Relaxed structures: AlN

In strained AlN, one N atom in 24 was replaced by C, O or Ge. All runs used one cell of 48 atoms, in which the atoms and the lattice normal to the strained plane relaxed.

C substituting for N in AlN (P63mc), under +2.4% of biaxial strain in the (0001) plane, 1 in 24, spin-polarized, relaxed in PBEsol:
{"group": "R3", "cell": {"a": 11.045, "c": 14.722}, "sites": [["Al", "3a", 0, 0, 0.332], ["Al", "3a", 0, 0, 0.6632], ["Al", "3a", 0, 0, 0.9956], ["Al", "9b", 0.0001, 0.8274, 0.8312], ["Al", "9b", 0.0007, 0.334, 0.4984], ["Al", "9b", 0.0012, 0.5004, 0.9987], ["Al", "9b", 0.0014, 0.8356, 0.1645], ["Al", "9b", 0.1665, 0.3335, 0.6655], ["Al", "9b", 0.1666, 0.1651, 0.4983], ["Al", "9b", 0.1669, 0.3343, 0.9984], ["C", "3a", 0, 0, 0.8012], ["N", "3a", 0, 0, 0.1264], ["N", "3a", 0, 0, 0.462], ["N", "9b", 0.0001, 0.3335, 0.2949], ["N", "9b", 0.0002, 0.8341, 0.2945], ["N", "9b", 0.0004, 0.8319, 0.9619], ["N", "9b", 0.0042, 0.5026, 0.1282], ["N", "9b", 0.1661, 0.3336, 0.1283], ["N", "9b", 0.1667, 0.6673, 0.2954], ["N", "9b", 0.1684, 0.8311, 0.7948]]}

O substituting for N in AlN (P63mc), under +2.4% of biaxial strain in the (0001) plane, 1 in 24, relaxed in PBEsol:
{"group": "R3", "cell": {"a": 11.045, "c": 14.795}, "sites": [["Al", "3a", 0, 0, 0.3323], ["Al", "3a", 0, 0, 0.6601], ["Al", "3a", 0, 0, 0.9991], ["Al", "9b", 0, 0.3332, 0.8324], ["Al", "9b", 0.0001, 0.8285, 0.8327], ["Al", "9b", 0.0003, 0.5001, 0.9986], ["Al", "9b", 0.0006, 0.8342, 0.1657], ["Al", "9b", 0.1663, 0.3334, 0.6655], ["Al", "9b", 0.1667, 0.3336, 0.9991], ["Al", "9b", 0.1669, 0.6674, 0.1649], ["N", "3a", 0, 0, 0.1279], ["N", "3a", 0, 0, 0.462], ["N", "9b", 0.0001, 0.3334, 0.9616], ["N", "9b", 0.0001, 0.5, 0.128], ["N", "9b", 0.0001, 0.8332, 0.6282], ["N", "9b", 0.0003, 0.4997, 0.7949], ["N", "9b", 0.1665, 0.1664, 0.9609], ["N", "9b", 0.1667, 0.6668, 0.9616], ["N", "9b", 0.1668, 0.3337, 0.7947], ["O", "3a", 0, 0, 0.792]]}

Ge substituting for N in AlN (P63mc), under +2.4% of biaxial strain in the (0001) plane, 1 in 24, spin-polarized, relaxed in PBEsol:
{"group": "R3", "cell": {"a": 11.045, "c": 14.987}, "sites": [["Al", "3a", 0, 0, 0.3333], ["Al", "3a", 0, 0, 0.6384], ["Al", "3a", 0, 0, 0.9947], ["Al", "9b", 0.0003, 0.5, 0.9987], ["Al", "9b", 0.0024, 0.5019, 0.3359], ["Al", "9b", 0.004, 0.3364, 0.5002], ["Al", "9b", 0.0054, 0.8413, 0.1654], ["Al", "9b", 0.1372, 0.667, 0.5057], ["Al", "9b", 0.1658, 0.3353, 0.0005], ["Al", "9b", 0.1695, 0.6724, 0.1622], ["Ge", "3a", 0, 0, 0.7965], ["N", "3a", 0, 0, 0.1245], ["N", "3a", 0, 0, 0.4636], ["N", "9b", 0.0003, 0.8352, 0.2946], ["N", "9b", 0.0004, 0.8273, 0.9654], ["N", "9b", 0.0005, 0.3355, 0.2952], ["N", "9b", 0.0009, 0.4963, 0.7946], ["N", "9b", 0.0112, 0.507, 0.126], ["N", "9b", 0.1631, 0.6678, 0.2892], ["N", "9b", 0.1714, 0.8261, 0.7964]]}
